Relaxed structures: In3Al2As4Sb

Films of In3Al2As4Sb with (010) faces were cut to different thicknesses. Each has the bulk's composition, and bare surfaces. Indices refer to the conventional cell of the ordered crystal (Imm2). On the tetragonal axes of the simpler crystal in which Al and In aren't told apart, (010) is of the type {100}. The in-plane lattice was held at the bulk's, and all atoms relaxed.

In3Al2As4Sb (Imm2), relaxed in r2SCAN+D3(BJ):
{"group": "Imm2", "cell": {"a": 4.232, "b": 4.25, "c": 29.97}, "sites": [["Al", "2b", 0, 0.5, 0.4484], ["Al", "2b", 0, 0.5, 0.6544], ["As", "2a", 0, 0, 0.1984], ["As", "2a", 0, 0, 0.4052], ["As", "2a", 0, 0, 0.8019], ["As", "2a", 0, 0, 0.9919], ["In", "2b", 0, 0.5, 0.0436], ["In", "2b", 0, 0.5, 0.2504], ["In", "2b", 0, 0.5, 0.8531], ["Sb", "2a", 0, 0, 0.6029]]}

The (010) surface of In3Al2As4Sb (Imm2), 4.3 Å film, relaxed in HSE06:
20
Lattice="4.2522 0 0 0 30.1172 0 0 0 15.1306" pbc="T T F"
Sb 2.126 2.795 5.552
As 2.126 8.949 6.142
As 2.126 27.021 6.233
As 2.126 14.793 6.52
As 2.126 20.587 6.777
In 0 1.623 6.861
In 0 7.758 7.067
In 0 25.959 7.296
Al 2.126 4.681 7.367
Al 0 13.833 7.406
Al 2.126 28.891 7.724
In 2.126 10.9 7.834
Al 0 19.739 7.764
In 2.126 22.817 8.064
In 2.126 16.682 8.269
As 0 5.528 8.354
As 0 29.851 8.61
As 0 11.963 8.898
As 0 24.007 8.989
Sb 0 17.854 9.578

The (010) surface of In3Al2As4Sb (Imm2), 4.3 Å film, relaxed in PBEsol:
20
Lattice="4.245 0 0 0 29.9623 0 0 0 15.1306" pbc="T T F"
Sb 2.122 2.723 5.727
As 2.122 26.96 6.145
As 2.122 8.924 6.264
As 2.122 14.624 6.374
As 2.122 20.493 6.647
In 0 1.577 7.06
In 0 7.749 7.213
In 0 25.883 7.205
Al 0 13.746 7.363
Al 2.122 4.661 7.492
Al 0 19.643 7.639
Al 2.122 28.727 7.768
In 2.122 10.902 7.926
In 2.122 22.73 7.918
In 2.122 16.558 8.071
As 0 5.512 8.483
As 0 29.605 8.756
As 0 23.905 8.866
As 0 11.979 8.986
Sb 0 17.704 9.403

The (010) surface of In3Al2As4Sb (Imm2), 4.3 Å film, relaxed in r2SCAN:
20
Lattice="4.2524 0 0 0 30.1186 0 0 0 15.1306" pbc="T T F"
Sb 2.126 2.791 5.558
As 2.126 8.948 6.154
As 2.126 27.032 6.235
As 2.126 14.787 6.515
As 2.126 20.582 6.779
In 0 1.622 6.874
In 0 7.763 7.085
In 0 25.964 7.291
Al 2.126 4.679 7.372
Al 0 13.834 7.398
Al 2.126 28.894 7.733
In 2.126 10.905 7.84
Al 0 19.738 7.758
In 2.126 22.823 8.046
In 2.126 16.682 8.257
As 0 5.522 8.351
As 0 29.847 8.615
As 0 11.973 8.895
As 0 24.008 8.977
Sb 0 17.85 9.573

The (010) surface of In3Al2As4Sb (Imm2), 4.3 Å film, relaxed in r2SCAN+D3(BJ):
20
Lattice="4.2323 0 0 0 29.9685 0 0 0 15.1306" pbc="T T F"
Sb 2.116 2.723 5.496
As 2.116 8.945 6.154
As 2.116 26.934 6.202
As 2.116 14.725 6.487
In 0 1.584 6.849
As 2.116 20.452 6.854
In 0 7.737 7.065
Al 2.116 4.627 7.292
In 0 25.862 7.266
Al 0 13.777 7.389
Al 2.116 28.761 7.742
Al 0 19.612 7.839
In 2.116 10.878 7.865
In 2.116 22.721 8.066
As 0 5.468 8.277
In 2.116 16.569 8.282
As 0 29.709 8.643
As 0 11.95 8.929
As 0 23.929 8.976
Sb 0 17.707 9.634

The (010) surface of In3Al2As4Sb (Imm2), 6.4 Å film, relaxed in HSE06:
30
Lattice="4.2522 0 0 0 30.1172 0 0 0 17.2612" pbc="T T F"
Sb 2.126 3.207 6.165
As 2.126 9.092 6.225
As 2.126 14.785 6.271
As 2.126 21.042 6.262
As 2.126 27.312 6.366
In 0 1.631 6.893
In 0 7.728 6.862
Al 0 13.679 6.935
Al 0 19.903 6.869
In 0 25.919 6.905
Al 2.126 4.364 8.631
As 0 5.756 8.631
In 2.126 10.302 8.631
As 0 11.913 8.631
In 2.126 16.072 8.631
Sb 0 17.911 8.631
In 2.126 22.316 8.631
As 0 23.916 8.631
Al 2.126 28.379 8.631
As 0 29.761 8.631
Al 0 13.679 10.326
In 0 1.631 10.368
In 0 7.728 10.399
Al 0 19.903 10.392
In 0 25.919 10.356
As 2.126 27.312 10.896
As 2.126 9.092 11.037
As 2.126 14.785 10.99
As 2.126 21.042 10.999
Sb 2.126 3.207 11.096

The (010) surface of In3Al2As4Sb (Imm2), 6.4 Å film, relaxed in PBEsol:
30
Lattice="4.245 0 0 0 29.9623 0 0 0 17.2612" pbc="T T F"
Sb 2.122 3.203 6.157
As 2.122 9.053 6.217
As 2.122 14.714 6.262
As 2.122 20.949 6.257
As 2.122 27.187 6.355
In 0 1.638 6.916
In 0 7.694 6.879
Al 0 19.811 6.892
In 0 25.799 6.925
Al 0 13.609 6.95
Al 2.122 4.321 8.631
As 0 5.713 8.631
In 2.122 10.217 8.631
As 0 11.827 8.631
In 2.122 15.954 8.631
Sb 0 17.797 8.631
In 2.122 22.183 8.631
As 0 23.783 8.631
Al 2.122 28.216 8.631
As 0 29.598 8.631
In 0 1.638 10.345
Al 0 13.609 10.311
In 0 25.799 10.336
In 0 7.694 10.382
Al 0 19.811 10.369
As 2.122 27.187 10.906
As 2.122 9.053 11.044
As 2.122 14.714 11
As 2.122 20.949 11.004
Sb 2.122 3.203 11.104

The (010) surface of In3Al2As4Sb (Imm2), 6.4 Å film, relaxed in r2SCAN:
30
Lattice="4.2524 0 0 0 30.1186 0 0 0 17.2612" pbc="T T F"
Sb 2.126 3.215 6.162
As 2.126 9.099 6.221
As 2.126 14.773 6.27
As 2.126 21.037 6.262
As 2.126 27.318 6.368
In 0 1.635 6.893
In 0 7.734 6.859
Al 0 13.671 6.927
Al 0 19.901 6.861
In 0 25.923 6.905
Al 2.126 4.372 8.631
As 0 5.76 8.631
In 2.126 10.301 8.631
As 0 11.915 8.631
In 2.126 16.063 8.631
Sb 0 17.911 8.631
In 2.126 22.312 8.631
As 0 23.914 8.631
Al 2.126 28.384 8.631
As 0 29.762 8.631
Al 0 13.671 10.334
In 0 1.635 10.368
In 0 7.734 10.403
Al 0 19.901 10.401
In 0 25.923 10.356
As 2.126 27.318 10.893
As 2.126 9.099 11.04
As 2.126 14.773 10.991
As 2.126 21.037 11
Sb 2.126 3.215 11.1

The (010) surface of In3Al2As4Sb (Imm2), 6.4 Å film, relaxed in r2SCAN+D3(BJ):
30
Lattice="4.2323 0 0 0 29.9685 0 0 0 17.2612" pbc="T T F"
Sb 2.116 3.21 6.158
As 2.116 9.061 6.217
As 2.116 14.703 6.265
As 2.116 20.937 6.257
As 2.116 27.189 6.365
In 0 1.627 6.892
In 0 7.692 6.855
Al 0 13.599 6.924
Al 0 19.799 6.857
In 0 25.79 6.903
Al 2.116 4.346 8.631
As 0 5.731 8.631
In 2.116 10.241 8.631
As 0 11.855 8.631
In 2.116 15.972 8.631
Sb 0 17.821 8.631
In 2.116 22.192 8.631
As 0 23.793 8.631
Al 2.116 28.241 8.631
As 0 29.616 8.631
Al 0 13.599 10.337
In 0 1.627 10.369
In 0 7.692 10.406
Al 0 19.799 10.404
In 0 25.79 10.358
As 2.116 27.189 10.896
As 2.116 9.061 11.044
As 2.116 14.703 10.996
As 2.116 20.937 11.004
Sb 2.116 3.21 11.103

The (010) surface of In3Al2As4Sb (Imm2), 8.5 Å film, relaxed in r2SCAN+D3(BJ):
40
Lattice="4.2323 0 0 0 29.9685 0 0 0 19.3918" pbc="T T F"
Sb 2.116 3.184 6.146
As 2.116 9.071 6.245
As 2.116 14.647 6.234
As 2.116 20.958 6.152
As 2.116 27.2 6.342
Al 0 19.873 6.841
In 0 7.775 7.044
Al 0 13.642 7.046
In 0 25.867 7.033
In 0 1.704 7.093
In 2.116 16.139 8.421
Al 2.116 4.44 8.501
In 2.116 10.393 8.532
In 2.116 22.282 8.45
Al 2.116 28.327 8.518
Sb 0 17.938 8.626
As 0 5.776 8.723
As 0 23.839 8.655
As 0 29.654 8.722
As 0 11.961 8.793
As 2.116 26.945 10.599
As 2.116 8.854 10.736
As 2.116 14.67 10.67
As 2.116 20.761 10.669
Sb 2.116 2.954 10.765
In 0 7.298 10.942
Al 0 13.343 10.874
Al 0 19.424 10.89
In 0 25.378 10.86
In 0 1.155 10.971
In 2.116 16.689 12.299
In 2.116 22.759 12.348
Al 2.116 28.626 12.346
In 2.116 10.883 12.358
Al 2.116 4.889 12.551
As 0 12.215 13.05
As 0 24.055 13.147
As 0 5.973 13.24
Sb 0 18.168 13.246
As 0 29.631 13.158
